Relaxed structures: Ga7AlN8

In Ga7AlN8, one N atom in 24 (site 2 of 6) was replaced by Si or P. All runs used one cell of 48 atoms, in which the atoms and the lattice relaxed.

Si substituting for N (site 2 of 6) in Ga7AlN8 (Cm), 1 in 24, spin-polarized, relaxed in r2SCAN:
48
Lattice="5.2343 0 5.5232 -5.2321 0 5.5209 5.2332 -9.6426 0.0011" pbc="T T T"
N 2.016 -3.219 0.87
Ga -0.076 0 0.973
N 4.606 -7.959 1.815
Ga 2.639 -4.816 1.833
N -0.627 -1.684 1.814
Ga 2.648 -7.987 1.882
Ga 5.362 -7.788 3.622
Ga 0.129 -1.854 3.621
N 7.314 -8.012 3.681
N 1.879 -7.944 3.688
Ga 0.027 -4.877 3.664
N 1.996 -4.858 3.687
Ga 5.26 -4.766 3.665
N 2.081 -1.631 3.68
N -0.648 -6.414 4.614
Al 2.624 -6.422 4.584
N 4.55 -6.309 4.587
N -0.684 -3.333 4.586
Ga 2.648 -3.251 4.607
N 4.586 -3.229 4.615
Ga -2.906 0 4.584
Si -0.677 0 4.575
Al 2.59 0 4.603
Ga 0.043 -6.386 6.416
N 2.017 -6.423 6.392
Ga 5.243 -6.43 6.418
N 7.208 -6.419 6.438
Ga 5.276 -3.257 6.417
Ga 0.01 -3.213 6.417
N 1.975 -3.224 6.437
N -3.365 0 6.492
N 2.114 0 6.483
Ga 0.191 0 6.693
Ga 2.635 -8.044 7.326
Ga -2.599 -1.598 7.325
N 4.601 -8.021 7.379
N -0.623 -4.805 7.352
Ga 2.64 -4.827 7.355
N 4.611 -4.838 7.353
Ga 2.649 -1.656 7.404
N -0.632 -1.621 7.378
Ga 5.169 -8.008 9.242
N 1.998 -4.785 9.209
N 1.88 -1.698 9.21
Ga -0.064 -1.635 9.241
Ga 2.649 -6.391 10.129
Al 2.625 -3.221 10.106
N -0.708 0 10.137

Si substituting for N (site 2 of 6) in Ga7AlN8 (Cm), 1 in 24, spin-polarized, relaxed in PBEsol:
48
Lattice="5.2336 0 5.5237 -5.2333 0 5.5233 5.2334 -9.6404 0.0002" pbc="T T T"
N 2.016 -3.219 0.872
Ga -0.08 0 0.975
N 4.604 -7.956 1.812
Ga 2.641 -4.815 1.834
N -0.629 -1.685 1.812
Ga 2.648 -7.986 1.883
Ga 5.363 -7.787 3.616
Ga 0.129 -1.853 3.615
N 7.314 -8.007 3.678
N 1.877 -7.946 3.688
Ga 0.029 -4.876 3.664
N 1.997 -4.857 3.687
Ga 5.263 -4.764 3.664
N 2.08 -1.634 3.678
N -0.648 -6.411 4.616
Al 2.626 -6.423 4.585
N 4.553 -6.309 4.587
N -0.68 -3.332 4.587
Ga 2.648 -3.252 4.609
N 4.585 -3.229 4.616
Ga -2.913 0 4.588
Si -0.677 0 4.58
Al 2.579 0 4.603
Ga 0.044 -6.382 6.418
N 2.016 -6.422 6.396
Ga 5.245 -6.43 6.418
N 7.208 -6.418 6.439
Ga 5.277 -3.259 6.418
Ga 0.011 -3.21 6.418
N 1.974 -3.223 6.439
N -3.368 0 6.496
N 2.111 0 6.488
Ga 0.186 0 6.696
Ga 2.635 -8.042 7.326
Ga -2.599 -1.598 7.325
N 4.599 -8.018 7.381
N -0.623 -4.802 7.354
Ga 2.641 -4.826 7.357
N 4.61 -4.838 7.354
Ga 2.648 -1.654 7.407
N -0.634 -1.623 7.381
Ga 5.164 -8.007 9.246
N 1.997 -4.784 9.21
N 1.877 -1.694 9.211
Ga -0.069 -1.633 9.245
Ga 2.648 -6.388 10.132
Al 2.627 -3.217 10.109
N -0.713 0 10.141

P substituting for N (site 2 of 6) in Ga7AlN8 (Cm), 1 in 24, relaxed in r2SCAN:
48
Lattice="5.2102 0 5.5394 -5.2126 0 5.5415 5.2114 -9.6016 -0.0011" pbc="T T T"
N 2.01 -3.205 0.873
Ga -0.065 0 0.962
N 4.583 -7.929 1.8
Ga 2.625 -4.799 1.841
N -0.628 -1.673 1.801
Ga 2.626 -7.968 1.876
Ga 5.316 -7.799 3.59
Ga 0.104 -1.803 3.591
N 7.258 -7.991 3.697
N 1.907 -7.931 3.709
Ga 0.02 -4.836 3.677
N 1.988 -4.837 3.7
Ga 5.232 -4.766 3.676
N 2.047 -1.61 3.698
N -0.643 -6.377 4.627
Al 2.615 -6.396 4.604
N 4.535 -6.328 4.599
N -0.676 -3.273 4.6
Ga 2.628 -3.229 4.623
N 4.568 -3.225 4.626
Ga -2.867 0 4.623
P -0.649 0 4.615
Al 2.583 0 4.625
Ga 0.036 -6.36 6.43
N 2.008 -6.396 6.413
Ga 5.215 -6.409 6.444
Ga 0.004 -3.193 6.445
Ga 5.247 -3.242 6.429
N 7.175 -6.395 6.456
N 1.963 -3.207 6.457
N -3.331 0 6.513
N 2.067 0 6.489
Ga 0.12 0 6.686
Ga 2.626 -8.004 7.366
N 4.582 -7.976 7.432
N -0.622 -4.788 7.378
Ga 2.623 -4.803 7.381
N 4.589 -4.814 7.377
Ga -2.585 -1.597 7.367
N -0.629 -1.626 7.433
Ga 2.625 -1.633 7.416
N 1.987 -4.764 9.24
N 1.906 -1.671 9.25
Ga 5.161 -7.972 9.272
Ga -0.051 -1.63 9.273
Al 2.614 -3.206 10.145
Ga 2.627 -6.372 10.163
N -0.701 0 10.173

P substituting for N (site 2 of 6) in Ga7AlN8 (Cm), 1 in 24, relaxed in PBEsol:
48
Lattice="5.2118 0 5.5395 -5.214 0 5.5414 5.2129 -9.6012 -0.001" pbc="T T T"
N 2.009 -3.205 0.875
Ga -0.066 0 0.963
N 4.584 -7.928 1.8
Ga 2.626 -4.799 1.841
N -0.629 -1.673 1.801
Ga 2.628 -7.968 1.878
Ga 5.319 -7.796 3.588
Ga 0.106 -1.805 3.589
N 7.26 -7.988 3.695
N 1.905 -7.933 3.708
Ga 0.022 -4.836 3.676
N 1.989 -4.836 3.698
Ga 5.235 -4.765 3.675
N 2.047 -1.613 3.696
N -0.643 -6.376 4.627
Al 2.617 -6.397 4.605
N 4.539 -6.327 4.6
N -0.673 -3.274 4.601
Ga 2.629 -3.23 4.623
N 4.57 -3.225 4.626
Ga -2.87 0 4.623
P -0.648 0 4.615
Al 2.577 0 4.625
Ga 0.037 -6.358 6.43
N 2.008 -6.396 6.416
Ga 5.218 -6.409 6.444
Ga 0.005 -3.192 6.444
Ga 5.25 -3.243 6.429
N 7.177 -6.395 6.457
N 1.964 -3.206 6.458
N -3.333 0 6.513
N 2.067 0 6.492
Ga 0.122 0 6.688
Ga 2.628 -8.004 7.365
N 4.583 -7.975 7.432
N -0.622 -4.787 7.378
Ga 2.625 -4.803 7.382
N 4.59 -4.814 7.377
Ga -2.585 -1.597 7.366
N -0.63 -1.626 7.433
Ga 2.627 -1.633 7.418
N 1.988 -4.765 9.239
N 1.904 -1.669 9.249
Ga 5.161 -7.972 9.273
Ga -0.052 -1.629 9.274
Al 2.616 -3.204 10.145
Ga 2.628 -6.371 10.164
N -0.703 0 10.173
